Relaxed structures: WAlO4

In WAlO4, one W atom in 4 was replaced by Sc or Sb. All runs used one cell of 24 atoms, in which the atoms and the lattice relaxed.

WAlO4 (Cmmm), relaxed in MS1 (VASP):
{"group": "Cmmm", "cell": {"a": 6.36, "b": 6.682, "c": 2.825}, "sites": [["Al", "2a", 0, 0, 0], ["O", "4h", 0.1986, 0, 0.5], ["O", "4i", 0, 0.2851, 0], ["W", "2c", 0, 0.5, 0.5]]}

Sc substituting for W in WAlO4 (Cmmm), 1 in 4, relaxed in r2SCAN (VASP):
{"group": "Immm", "cell": {"a": 6.359, "b": 6.528, "c": 11.773}, "sites": [["Al", "4i", 0, 0, 0.1175], ["Al", "4i", 0, 0, 0.3717], ["O", "4e", 0.1882, 0, 0], ["O", "4f", 0.1955, 0, 0.5], ["O", "8l", 0, 0.2932, 0.3622], ["O", "8l", 0, 0.2972, 0.1246], ["O", "8m", 0.1966, 0, 0.2509], ["Sc", "2b", 0, 0.5, 0.5], ["W", "2d", 0, 0.5, 0], ["W", "4j", 0, 0.5, 0.2521]]}

Sc substituting for W in WAlO4 (Cmmm), 1 in 4, relaxed in PBEsol (VASP):
{"group": "Immm", "cell": {"a": 6.365, "b": 6.55, "c": 11.727}, "sites": [["Al", "4i", 0, 0, 0.1179], ["Al", "4i", 0, 0, 0.372], ["O", "4e", 0.1892, 0, 0], ["O", "4f", 0.1959, 0, 0.5], ["O", "8l", 0, 0.2937, 0.3623], ["O", "8l", 0, 0.2972, 0.1241], ["O", "8m", 0.1968, 0, 0.2512], ["Sc", "2b", 0, 0.5, 0.5], ["W", "2d", 0, 0.5, 0], ["W", "4j", 0, 0.5, 0.2517]]}

Sc substituting for W in WAlO4 (Cmmm), 1 in 4, relaxed in MS1 (VASP):
{"group": "Immm", "cell": {"a": 6.382, "b": 6.572, "c": 11.773}, "sites": [["Al", "4i", 0, 0, 0.1174], ["Al", "4i", 0, 0, 0.3716], ["O", "4e", 0.1877, 0, 0], ["O", "4f", 0.1954, 0, 0.5], ["O", "8l", 0, 0.294, 0.3616], ["O", "8l", 0, 0.2974, 0.1241], ["O", "8m", 0.1967, 0, 0.2513], ["Sc", "2b", 0, 0.5, 0.5], ["W", "2d", 0, 0.5, 0], ["W", "4j", 0, 0.5, 0.2515]]}

Sc substituting for W in WAlO4 (Cmmm), 1 in 4, relaxed in vdW-DF-cx (SIESTA):
{"group": "Immm", "cell": {"a": 6.378, "b": 6.551, "c": 11.799}, "sites": [["Al", "4i", 0, 0, 0.118], ["Al", "4i", 0, 0, 0.3721], ["O", "4e", 0.1904, 0, 0], ["O", "4f", 0.1962, 0, 0.5], ["O", "8l", 0, 0.2947, 0.3628], ["O", "8l", 0, 0.298, 0.1244], ["O", "8m", 0.197, 0, 0.2511], ["Sc", "2b", 0, 0.5, 0.5], ["W", "2d", 0, 0.5, 0], ["W", "4j", 0, 0.5, 0.2518]]}

Sb substituting for W in WAlO4 (Cmmm), 1 in 4, relaxed in r2SCAN (VASP):
{"group": "Immm", "cell": {"a": 6.323, "b": 6.585, "c": 11.601}, "sites": [["Al", "4i", 0, 0, 0.1236], ["Al", "4i", 0, 0, 0.3745], ["O", "4e", 0.1913, 0, 0], ["O", "4f", 0.1955, 0, 0.5], ["O", "8l", 0, 0.2822, 0.1237], ["O", "8l", 0, 0.2996, 0.3702], ["O", "8m", 0.1967, 0, 0.2529], ["Sb", "2b", 0, 0.5, 0.5], ["W", "2d", 0, 0.5, 0], ["W", "4j", 0, 0.5, 0.2379]]}

Sb substituting for W in WAlO4 (Cmmm), 1 in 4, relaxed in PBEsol (VASP):
{"group": "Immm", "cell": {"a": 6.338, "b": 6.619, "c": 11.56}, "sites": [["Al", "4i", 0, 0, 0.1243], ["Al", "4i", 0, 0, 0.3746], ["O", "4e", 0.1904, 0, 0], ["O", "4f", 0.1954, 0, 0.5], ["O", "8l", 0, 0.282, 0.1242], ["O", "8l", 0, 0.3005, 0.3685], ["O", "8m", 0.1969, 0, 0.2533], ["Sb", "2b", 0, 0.5, 0.5], ["W", "2d", 0, 0.5, 0], ["W", "4j", 0, 0.5, 0.2363]]}

Sb substituting for W in WAlO4 (Cmmm), 1 in 4, relaxed in MS1 (VASP):
{"group": "Immm", "cell": {"a": 6.348, "b": 6.676, "c": 11.515}, "sites": [["Al", "4i", 0, 0, 0.1244], ["Al", "4i", 0, 0, 0.3749], ["O", "4e", 0.1906, 0, 0], ["O", "4f", 0.1945, 0, 0.5], ["O", "8l", 0, 0.2807, 0.1258], ["O", "8l", 0, 0.3024, 0.369], ["O", "8m", 0.1963, 0, 0.2538], ["Sb", "2b", 0, 0.5, 0.5], ["W", "2d", 0, 0.5, 0], ["W", "4j", 0, 0.5, 0.2343]]}

Sb substituting for W in WAlO4 (Cmmm), 1 in 4, relaxed in vdW-DF-cx (SIESTA):
{"group": "Immm", "cell": {"a": 6.359, "b": 6.602, "c": 11.727}, "sites": [["Al", "4i", 0, 0, 0.1246], ["Al", "4i", 0, 0, 0.374], ["O", "4e", 0.1876, 0, 0], ["O", "4f", 0.1961, 0, 0.5], ["O", "8l", 0, 0.2842, 0.123], ["O", "8l", 0, 0.2987, 0.3657], ["O", "8m", 0.1976, 0, 0.2527], ["Sb", "2b", 0, 0.5, 0.5], ["W", "2d", 0, 0.5, 0], ["W", "4j", 0, 0.5, 0.2369]]}
